Ti4TaV3C4 (R3m)

The starting structure is that of Ti2C (Fd-3m), with 3/8 of the Ti replaced by V and 1/8 of the Ti replaced by Ta in one ordered arrangement.

r2SCAN: meta-GGA DFT (our DFT code), gave the structure
HSE06: hybrid DFT (our DFT code), relaxed for itself
PBEsol: plane-wave DFT (our DFT code), relaxed for itself

Computing times, on virtual CPUs of a shared AMD EPYC server
Method | k-points | One run
r2SCAN (our DFT code) | 7×7×7 | 80 s on 1 CPU
r2SCAN (VASP) | 7×7×7 | not given
PBEsol (our DFT code) | 7×7×7 | 43 s on 1 CPU
r2SCAN+SOC (our DFT code) | 7×7×7 | 2.1 min on 2 CPUs
HSE06 (our DFT code) | 7×7×7 | 2.3 min on 8 CPUs
One run is the wall time to compute the 12-atom cell from scratch, at fixed geometry with those k-points, plus any analysis of its bands, orbitals and charges, which differs between methods.

The formation energy's elemental references include diamond-cubic C. HSE06 tends to make a metal's bands too wide and its moments too large, so a GGA is often nearer to measurement. The density of states is a broadened average over interpolated bands, and can be 20% or more from the value at the Fermi level itself.

The crystal is trigonal (R3m). Its primitive cell in fractional coordinates:
a, b, c = 5.921, 5.921, 5.921 Å; α, β, γ = 60.55°, 60.55°, 60.55°
C 0.1229 0.1229 0.6186
C 0.6186 0.1229 0.1229
C 0.1229 0.6186 0.1229
C 0.1288 0.1288 0.1288
Ti 0.3658 0.8767 0.8767
Ti 0.8767 0.8767 0.3658
Ti 0.8767 0.3658 0.8767
Ti 0.8732 0.8732 0.8732
V 0.3678 0.3678 0.8967
V 0.8967 0.3678 0.3678
V 0.3678 0.8967 0.3678
Ta 0.3822 0.3822 0.3822

At 0 K, PBEsol finds it unstable against strain.

Property | Method and value
Formation energy (eV/atom) | r2SCAN gives −0.627, HSE06 gives −0.637, PBEsol gives −0.573
Volume per atom (Å³) | r2SCAN gives 12.38, HSE06 gives 12.16, PBEsol gives 12.12
Density of states within 0.4 eV of E_F (states/eV per atom) | r2SCAN gives 0.75, HSE06 gives 0.51, PBEsol gives 0.81
Highest phonon at Γ (cm⁻¹) | PBEsol gives 750

It has no band gap in r2SCAN, and the states at the Fermi level are mainly V d and Ti d. It has none in HSE06 either. The tight-binding model GFN1-xTB disagrees on the volume per atom, giving 10.64 Å³.